Computed properties of Ru2CoAl3 (I4/mmm)

The starting structure is that of RuAl (Pm-3m), with 1/3 of the Ru replaced by Co in one ordered arrangement.

Our DFT code relaxed the cell in r2SCAN, with our DFT code's soft PAW datasets, plane waves to 500 eV, Gaussian smearing of 0.1 eV. That geometry also served for PBEsol+SOC (VASP). A copy was also relaxed with PBEsol (our DFT code) and the machine-learned potential SevenNet-0.

Computing times, on virtual CPUs of a shared AMD EPYC server
Method | k-points | One run
r2SCAN (our DFT code) | 7×7×7 | 60 s on 1 CPU
r2SCAN (VASP) | 7×7×7 | not given
PBEsol (our DFT code) | 7×7×7 | 29 s on 1 CPU
PBEsol+SOC (VASP) | 7×7×7 | not given
r2SCAN (our DFT code, second run) | 7×7×7 | 42 s on 1 CPU
mBEEF (VASP) | 7×7×7 | not given
HSE06 (our DFT code) | 7×7×7 | 1.8 min on 8 CPUs
HSE12s (our DFT code) | 7×7×7 | 60 s on 8 CPUs
SevenNet-0 | n/a | under 1 s on 1 CPU
PBEsol+DMFT (w2dynamics) | 8×8×8 | not given
One run is the wall time to compute the 12-atom cell from scratch, at fixed geometry with those k-points, plus any analysis of its bands, orbitals and charges, which differs between methods. DMFT's k-points and times are for primitive cells, which can have fewer atoms, and one run covers its bands and all the iterations of its loop.

The properties listed below are for a state with no moment on Co. The density of states is a broadened average over interpolated bands, and can be 20% or more from the value at the Fermi level itself.

data_Ru2CoAl3
_symmetry_space_group_name_H-M 'I4/mmm'
_symmetry_Int_Tables_number 139
_cell_length_a 4.145
_cell_length_b 4.145
_cell_length_c 17.686
_cell_angle_alpha 90
_cell_angle_beta 90
_cell_angle_gamma 90
loop_
_atom_site_label
_atom_site_fract_x
_atom_site_fract_y
_atom_site_fract_z
Al1 0 0.5 0.25
Al2 0 0.5 0.0857
Co1 0 0 0.3321
Ru1 0 0 0.1689
Ru2 0 0 0
Ru3 0 0 0.5

Formation energy (eV/atom): r2SCAN gives −0.665, PBEsol gives −0.628, SevenNet-0 gives −0.670
Bulk modulus (GPa): PBEsol gives 209, SevenNet-0 gives 183
Density of states within 0.4 eV of E_F (states/eV per atom): r2SCAN gives 0.63, PBEsol gives 0.71, PBEsol+SOC gives 0.72
Shear modulus (GPa): PBEsol gives 118, SevenNet-0 gives 58

The hybrid HSE12s in our DFT code disagrees on the density of states within 0.4 eV of E_F, giving 0.35 states/eV per atom. The hybrid HSE06 in our DFT code disagrees on the density of states within 0.4 eV of E_F, giving 0.36 states/eV per atom.

At 0 K, PBEsol finds no imaginary vibration at the zone centre, though SevenNet-0 finds a vibration that is very soft or unstable.